Relaxed structures: Pt3PdSi4

A uniaxial stress strained Pt3PdSi4 along [100]. Positive strain is tensile. Indices refer to the conventional cell of the ordered crystal (Pmc21). The atoms and the rest of the lattice relaxed, so that the only stress is the imposed one.

Pt3PdSi4 (Pmc21), -0.5% uniaxial strain along [100], relaxed in PBEsol (VASP):
{"group": "Pmc2_1", "cell": {"a": 3.555, "b": 11.932, "c": 5.58}, "sites": [["Pd", "2b", 0.5, 0.4713, 0.4976], ["Pt", "2a", 0, 0.2192, 0.0002], ["Pt", "2a", 0, 0.2795, 0.5009], ["Pt", "2b", 0.5, 0.0276, 0.0021], ["Si", "2a", 0, 0.0846, 0.6784], ["Si", "2a", 0, 0.4154, 0.1779], ["Si", "2b", 0.5, 0.1671, 0.3206], ["Si", "2b", 0.5, 0.3351, 0.8223]]}

Pt3PdSi4 (Pmc21), -1% uniaxial strain along [100], relaxed in PBEsol (VASP):
{"group": "Pmc2_1", "cell": {"a": 3.537, "b": 11.955, "c": 5.59}, "sites": [["Pd", "2b", 0.5, 0.4713, 0.4976], ["Pt", "2a", 0, 0.2192, 0.0003], ["Pt", "2a", 0, 0.2795, 0.5011], ["Pt", "2b", 0.5, 0.0276, 0.0019], ["Si", "2a", 0, 0.0851, 0.6785], ["Si", "2a", 0, 0.4149, 0.178], ["Si", "2b", 0.5, 0.1666, 0.3204], ["Si", "2b", 0.5, 0.3355, 0.8222]]}

Pt3PdSi4 (Pmc21), -1.5% uniaxial strain along [100], relaxed in PBEsol (VASP):
{"group": "Pmc2_1", "cell": {"a": 3.519, "b": 11.978, "c": 5.6}, "sites": [["Pd", "2b", 0.5, 0.4714, 0.4975], ["Pt", "2a", 0, 0.2192, 0.0005], ["Pt", "2a", 0, 0.2795, 0.5013], ["Pt", "2b", 0.5, 0.0275, 0.0017], ["Si", "2a", 0, 0.0855, 0.6786], ["Si", "2a", 0, 0.4144, 0.1781], ["Si", "2b", 0.5, 0.1662, 0.3202], ["Si", "2b", 0.5, 0.3359, 0.822]]}

Pt3PdSi4 (Pmc21), -1.5% uniaxial strain along [100], other dimensions held, relaxed in PBEsol (VASP):
{"group": "Pmc2_1", "cell": {"a": 3.519, "b": 11.909, "c": 5.571}, "sites": [["Pd", "2b", 0.5, 0.4711, 0.4966], ["Pt", "2a", 0, 0.2191, 0.0014], ["Pt", "2a", 0, 0.2799, 0.5022], ["Pt", "2b", 0.5, 0.0278, 0.0006], ["Si", "2a", 0, 0.0853, 0.6778], ["Si", "2a", 0, 0.4149, 0.1773], ["Si", "2b", 0.5, 0.1666, 0.3211], ["Si", "2b", 0.5, 0.3358, 0.823]]}
